ZrTiV4 (F-43m)

ZrTiV4 was derived from ZrTaV4 (F-43m) by replacing Ta by Ti.

PBEsol: plane-wave DFT (our DFT code), gave the structure
HSE06: hybrid DFT (our DFT code), relaxed for itself

Computing times, on virtual CPUs of a shared Intel Xeon server
Method | k-points | One run
PBEsol (our DFT code) | 10×10×10 | 53 s on 1 CPU
r2SCAN (our DFT code) | 10×10×10 | 73 s on 1 CPU
mBEEF (VASP) | 10×10×10 | not given
HSE06 (our DFT code) | 8×8×8 | 61 s on 6 CPUs
One run is the wall time to compute the 6-atom cell from scratch, at fixed geometry with those k-points, plus any analysis of its bands, orbitals and charges, which differs between methods.

A machine-learned potential finds that this structure, once disturbed, distorts and gains at least 7 meV per atom. The plasma energy is the unscreened one, from the bands' slopes on the Fermi surface, which was sampled on a fine grid of its own, and not on the k-mesh. It is not the plasmon's energy, which is shifted by transitions between bands. Among metals that have been measured, Drude fits to optical data mostly come within 10% of such values for simple and noble metals. They are up to about 40% lower for transition metals and their compounds, and lower still for strongly correlated ones. The product ρλ of resistivity and mean free path follows from the Fermi surface alone, which was sampled on a fine grid of its own, and not on the k-mesh. It assumes one mean free path λ for all electrons, and gives neither ρ nor λ by itself. The smaller it is, the less resistivity a thin film's or wire's surfaces add. As a guide to real films it is rough: among metals that have been measured, fits to resistivity against thickness match it for some, and are larger for most, at times tenfold. HSE06 tends to make a metal's bands too wide and its moments too large, so a GGA is often nearer to measurement.

Property | Method and value
Formation energy (eV/atom) | PBEsol gives 0.069, HSE06 gives 0.132
Volume per atom (Å³) | PBEsol gives 15.15, HSE06 gives 15.34
Drude plasma energy (mean over directions), in eV | PBEsol gives 4.08
Resistivity times mean free path, ρλ (mean over directions), in 10⁻¹⁶ Ω m² | PBEsol gives 7.22

It has no band gap in PBEsol. It has none in HSE06 either.

At 0 K, PBEsol finds no imaginary vibration at the zone centre, though HSE06 finds it unstable, with imaginary vibration at the zone centre (down to 143i cm⁻¹). In PBEsol it is unstable against its elements.

The crystal is cubic (F-43m). Its primitive cell in JSON:
{"lattice_angstrom": [[0.0, 3.5686, 3.5686], [3.5686, 0.0, 3.5686], [3.5686, 3.5686, 0.0]], "species": ["V", "V", "V", "V", "Zr", "Ti"], "fractional": [[0.375, 0.8749, 0.375], [0.375, 0.375, 0.8749], [0.375, 0.375, 0.375], [0.8749, 0.375, 0.375], [0.0, 0.0, 0.0], [0.75, 0.75, 0.75]]}